Ca2Pd4Ga3Si (P-4m2)

The starting structure is a calculated one from the Alexandria database (agm004521388).

Structure relaxed by r2SCAN in the program VASP. Also run on that structure: the hybrid HSE06 (VASP). Relaxed separately: the machine-learned potential MACE-MPA-0 and TM (VASP).

Computing times, on virtual CPUs of a shared AMD EPYC server
Method | k-points | One run
r2SCAN (VASP) | 8×8×3 | not given
r2SCAN (GPAW) | 8×8×3 | 4.2 min on 8 CPUs
SCAN (GPAW) | 8×8×3 | 5 min on 8 CPUs
TM (VASP) | 8×8×3 | not given
HSE06 (VASP) | 8×8×4 | not given
MACE-MPA-0 | n/a | under 1 s on 1 CPU
One run is the wall time to compute the 10-atom cell from scratch, at fixed geometry with those k-points, plus any analysis of its bands, orbitals and charges, which differs between methods. HSE06 (VASP) takes its exact exchange from every second k-point along each axis.

HSE06 tends to make a metal's bands too wide and its moments too large, so a GGA is often nearer to measurement. TM is Tao and Mo's meta-GGA, which comes from an expansion of the density matrix. The density of states is a broadened average over interpolated bands, and can be 20% or more from the value at the Fermi level itself.

The crystal is tetragonal, P-4m2 (No. 115), with a = 4.128 Å, c = 10.794 Å. Its sites are Si 1d (0, 0, 1/2); Ca 2g (0, 1/2, 0.2585); Ga 1c (1/2, 1/2, 1/2), 2g (1/2, 0, 0.1350); Pd 1a (0, 0, 0), 1b (1/2, 1/2, 0), 2g (1/2, 0, 0.3695).

At 0 K, MACE-MPA-0 finds no imaginary vibration in a supercell of 40 atoms.

Property | Method and value
Formation energy (eV/atom) | r2SCAN gives −0.744, MACE-MPA-0 gives −0.728, TM gives −0.670
Bulk modulus (GPa) | MACE-MPA-0 gives 76
Density of states within 0.4 eV of E_F (states/eV per atom) | r2SCAN gives 0.44, TM gives 0.43, HSE06 gives 0.34